Relaxed structures: Mn2NiSi

Films of Mn2NiSi with (100) faces were cut to different thicknesses. Each has the bulk's composition, and bare surfaces. The in-plane lattice was held at the bulk's, and all atoms relaxed.

Mn2NiSi (I-4m2), spin-polarized, relaxed in PBEsol (Quantum ESPRESSO) (doubtful):
{"group": "I-4m2", "cell": {"a": 3.564, "c": 6.813}, "sites": [["Mn", "2a", 0, 0, 0], ["Mn", "2d", 0, 0.5, 0.75], ["Ni", "2b", 0, 0, 0.5], ["Si", "2c", 0, 0.5, 0.25]]}

The (100) surface of Mn2NiSi (I-4m2), 3.6 Å film, spin-polarized, relaxed in PBEsol (Quantum ESPRESSO):
8
Lattice="3.565 0 0 0 6.811 0 0 0 14.786" pbc="T T F"
Mn 1.783 3.062 6.178
Mn 0 5.454 6.156
Si 0 1.51 6.796
Ni 1.783 0.191 6.951
Ni 0 3.596 7.835
Si 1.783 4.916 7.99
Mn 1.783 2.048 8.63
Mn 0 6.468 8.608

The (100) surface of Mn2NiSi (I-4m2), 5.4 Å film, spin-polarized, relaxed in PBEsol (Quantum ESPRESSO) (doubtful):
12
Lattice="3.565 0 0 0 6.811 0 0 0 16.572" pbc="T T F"
Mn 0 5.181 6.265
Mn 1.783 3.21 6.398
Ni 1.783 0.064 6.567
Si 0 1.642 6.589
Mn 1.783 1.78 8.286
Ni 0 3.612 8.286
Si 1.783 5.099 8.286
Mn 0 6.776 8.286
Ni 1.783 0.064 10.005
Si 0 1.642 9.983
Mn 1.783 3.21 10.174
Mn 0 5.181 10.307
